Crystal record: Co2Ni2Ge3Si5 (Cm)

The starting structure is that of CoNiSi4 (R-3m), with 3/8 of the Si replaced by Ge in one ordered arrangement.

We optimised the atoms and lattice with plane-wave r2SCAN, keeping the symmetry. For comparison we relaxed it with PBEsol, the machine-learned potential PET-OMat-S and the hybrid HSE06.

Computing times, on virtual CPUs of a shared AMD EPYC server
Method | k-points | One run
r2SCAN | 8×8×5 | 3 min on 1 CPU
PBEsol | 8×8×5 | 2.2 min on 1 CPU
r2SCAN (second run) | 8×8×5 | 2.5 min on 1 CPU
HSE06 | 8×8×5 | 1.9 min on 8 CPUs
HSE12 | 8×8×5 | 2.3 min on 8 CPUs
PET-OMat-S | n/a | under 1 s on 1 CPU
One run is the wall time to compute the 12-atom cell from scratch, at fixed geometry with those k-points, plus any analysis of its bands, orbitals and charges, which differs between methods.

The properties listed below are for a state with no moment on Co or Ni. HSE06 tends to make a metal's bands too wide and its moments too large, so a GGA is often nearer to measurement. The density of states is a broadened average over interpolated bands, and can be 20% or more from the value at the Fermi level itself.

Property | r2SCAN | PBEsol | PET-OMat-S | HSE06
Formation energy (eV/atom) | −0.247 | −0.388 | −0.288 | −0.226
Bulk modulus (GPa) | n/a | 159 | 144 | n/a
Density of states within 0.4 eV of E_F (states/eV per atom) | 0.22 | 0.24 | n/a | 0.17
Shear modulus (GPa) | n/a | 65 | 41 | n/a

At 0 K, PBEsol finds no imaginary vibration at the zone centre.

data_Co2Ni2Ge3Si5
_symmetry_space_group_name_H-M 'Cm'
_symmetry_Int_Tables_number 8
_cell_length_a 12.813
_cell_length_b 3.842
_cell_length_c 6.668
_cell_angle_alpha 90
_cell_angle_beta 99.95
_cell_angle_gamma 90
loop_
_atom_site_label
_atom_site_fract_x
_atom_site_fract_y
_atom_site_fract_z
Si1 0.3147 0 0.4349
Si2 0.1876 0 0.0629
Si3 0.937 0 0.3121
Si4 0.8137 0 0.9415
Si5 0.6875 0 0.5618
Co1 0.9995 0 0.0047
Co2 0.4972 0 0.4946
Ni1 0.7526 0 0.2516
Ni2 0.2495 0 0.7492
Ge1 0.5626 0 0.1903
Ge2 0.0616 0 0.6841
Ge3 0.4366 0 0.8123